Computed properties of SnPbSi6 (P-42m)

This crystal was derived from SnGeSi6 (P-42m; itself made from GeSi7 by substitution) by replacing Ge by Pb.

VASP relaxed the cell in PBE, with PBE PAW potentials (Si, Sn_d, Pb_d), a 520 eV cutoff, Gaussian smearing of 0.02 eV. That geometry also served for the hybrid B3PW91 (PySCF). A copy was also relaxed with the machine-learned potential MACE-MPA-0 and r2SCAN (VASP).

Computing times, on virtual CPUs of a shared server
Method | k-points | One run
PBE (VASP) | 5×5×5 | not given
r2SCAN (VASP) | 5×5×5 | not given
B3PW91 (PySCF) | 3×3×3 | 27 min on 1 CPU
MACE-MPA-0 | n/a | under 1 s on 1 CPU
One run is the wall time to compute the 8-atom cell from scratch, at fixed geometry with those k-points, plus any analysis of its bands, orbitals and charges, which differs between methods.

Spin-orbit coupling is left out of the properties listed below, though the crystal holds Pb.

Property | PBE | B3PW91 | MACE-MPA-0 | r2SCAN
Band gap (eV) | 0.00 | 0.75 | n/a | 0.00
Formation energy (eV/atom) | 0.219 | n/a | 0.206 | 0.207
Volume per atom (Å³) | 24.35 | n/a | 24.45 | 23.81
Bulk modulus (GPa) | 66 | n/a | 65 | n/a
Highest TO phonon at Γ (cm⁻¹) | 434 | n/a | 389 | n/a

It has no band gap in PBE. The tight-binding model GFN1-xTB has no result, as it failed a test of convergence.

At 0 K, PBE finds no imaginary vibration at the zone centre. In PBE it is unstable against its elements.

data_SnPbSi6
_symmetry_space_group_name_H-M 'P-42m'
_symmetry_Int_Tables_number 111
_cell_length_a 5.768
_cell_length_b 5.768
_cell_length_c 5.856
_cell_angle_alpha 90
_cell_angle_beta 90
_cell_angle_gamma 90
loop_
_atom_site_label
_atom_site_fract_x
_atom_site_fract_y
_atom_site_fract_z
Si1 0.2533 0.2533 0.7208
Si2 0 0.5 0.5
Pb1 0 0 0
Sn1 0.5 0.5 0